K2NaH3F6 (C2/m)

This crystal was built from CsHF2 (R-3m) by replacing Cs by K, then replacing 33.3% of the K by Na in an ordered pattern.

How was it computed?
Structure relaxed by r2SCAN in our DFT code. Also run on that structure: the hybrid HSE06 (our DFT code). Relaxed separately: PBEsol (our DFT code).

Computing times, on virtual CPUs of a shared AMD EPYC server
Method | k-points | One run
r2SCAN (our DFT code) | 6×6×6 | 70 s on 1 CPU
PBEsol (our DFT code) | 6×6×6 | 48 s on 1 CPU
r2SCAN+D4 (our DFT code) | 6×6×6 | 39 s on 1 CPU
HLE17 (VASP) | 6×6×6 | not given
CAM-B3LYP (our DFT code) | 3×3×3 | 44 s on 1 CPU
HSE06 (our DFT code) | 3×3×3 | 36 s on 1 CPU
HSE06+BSE (VASP) | 4×4×4 | not given
One run is the wall time to compute the 12-atom cell from scratch, at fixed geometry with those k-points, plus any analysis of its bands, orbitals and charges, which differs between methods. The time of a method with +BSE in its name includes its semilocal bands and screening, but not the run whose gap it borrows.

Where are the atoms?
The crystal is monoclinic (C2/m). Its primitive cell in extended XYZ format, in Å:
12
Lattice="1.9984 1.1538 4.7017 -3.7679 -2.1754 4.5754 5.7635 -3.3243 0.0631" pbc="T T T"
H 2.155 -3.468 6.989
H -1.884 -1.088 2.288
H 1.839 -0.878 2.351
F 1.979 -3.547 5.87
F 0.259 0.149 5.866
F 1.682 -0.991 1.232
F 2.312 -3.355 8.109
F -2.028 -1.171 3.411
F 2.015 -0.799 3.47
Na 0 0 0
K 0.08 -2.181 4.639
K 3.914 -2.165 4.702

What does the calculation predict?
Property | Method and value
Band gap (eV) | r2SCAN gives 7.49, HSE06 gives 8.84, PBEsol gives 6.75
Formation energy (eV/atom) | r2SCAN gives −2.395, PBEsol gives −2.307
Volume per atom (Å³) | r2SCAN gives 14.89, PBEsol gives 15.11
Mean static permittivity | r2SCAN gives 5.1, PBEsol gives 4.9

In r2SCAN the valence edge is mainly F p. CAM-B3LYP typically makes a semiconductor's gap 2.5 eV too wide. The hybrid CAM-B3LYP in our DFT code disagrees on the band gap, giving 11.83 eV. Excitons were added by the Bethe-Salpeter equation (HSE06+BSE, in VASP), on PBEsol bands moved rigidly to the gap of HSE06. A supercell's folded zone can make an indirect gap and its exciton count as direct. In tests, such excitons' binding energies lay up to 35% above those of published calculations. The ions are held still. In a polar crystal their screening weakens the real binding, at times severalfold if it is well under 1 eV. The equation's k-mesh and limited bands can put its refractive index 5% off, or 10% near the absorption edge. HSE06's gap is often 1 to 3 eV too narrow in a wide-gap crystal, and about 1 eV in a thin film, which puts the excitons too low by as much, and an index up to 15% too high. In HSE06+BSE, the lowest direct exciton's binding energy is 2.35 eV, the lowest bright exciton's energy is 6.85 eV and the mean refractive index at 589 nm is 1.36. The binding energy counts from the smallest direct gap, and that exciton is dark or weak.

What is known of its stability?
At 0 K, r2SCAN finds no imaginary vibration at the zone centre, though the machine-learned potential PET-MAD-S 1.6 finds almost no stiffness against one strain. Its r2SCAN energy of mixing from KHF2 and NaHF2 in the R-3m structure is +5 meV/atom.